Crystal record: Sc4NiPt3Pd4Zn2Cd2 (Fmm2)

Sc4NiPt3Pd4Zn2Cd2 was modelled from ScPtPdZn (I-4m2) by making a 1 + 1 superlattice of Zn and Cd (001) planes, then replacing 25% of the Pt by Ni in an ordered pattern.

VASP relaxed the cell in r2SCAN, with PBE PAW potentials (Sc_sv, Ni, Zn, Pd, Cd, Pt), a 450 eV cutoff, Gaussian smearing of 0.1 eV. A copy was also relaxed with PBEsol (VASP) and the machine-learned potential MACE-MPA-0.

Computing times, on virtual CPUs of a shared Intel Xeon server
Method | k-points | One run
r2SCAN (VASP) | 6×6×6 | 4.9 min on 16 CPUs
PBEsol (VASP) | 6×6×6 | 3.2 min on 6 CPUs
MACE-MPA-0 | n/a | under 1 s on 1 CPU
One run is the wall time to compute the 16-atom cell from scratch, at fixed geometry with those k-points, plus any analysis of its bands, orbitals and charges, which differs between methods.

The properties listed below are for a state with no moment on Ni. The density of states is a broadened average over interpolated bands, and can be 20% or more from the value at the Fermi level itself.

{"space_group": "Fmm2 (No. 42)", "abc_angstrom": [8.362, 8.414, 14.709], "angles": [90, 90, 90], "sites": [["Sc", "8c", 0, 0.2477, 0.2498], ["Sc", "8d", 0.2526, 0, 0.001], ["Cd", "8d", 0.257, 0, 0.2473], ["Zn", "8c", 0, 0.2539, 0.0024], ["Pd", "8b", 0.25, 0.25, 0.1196], ["Pd", "4a", 0, 0, 0.3793], ["Pd", "4a", 0, 0, 0.8814], ["Ni", "4a", 0, 0, 0.6188], ["Pt", "4a", 0, 0, 0.1194], ["Pt", "8b", 0.25, 0.25, 0.3805]]}

Formation energy (eV/atom): r2SCAN gives −0.804, PBEsol gives −0.767, MACE-MPA-0 gives −0.775
Volume per atom (Å³): r2SCAN gives 16.17, PBEsol gives 15.76, MACE-MPA-0 gives 16.62
Bulk modulus (GPa): MACE-MPA-0 gives 127
Density of states within 0.4 eV of E_F (states/eV per atom): r2SCAN gives 0.45, PBEsol gives 0.43

It has no band gap in r2SCAN.

At 0 K, MACE-MPA-0 finds no imaginary vibration in a supercell of 64 atoms. Its r2SCAN energy of mixing from Sc2Pt2Pd2ZnCd and Sc2Ni2Pd2ZnCd in the P-4m2 structure is +4 meV/atom.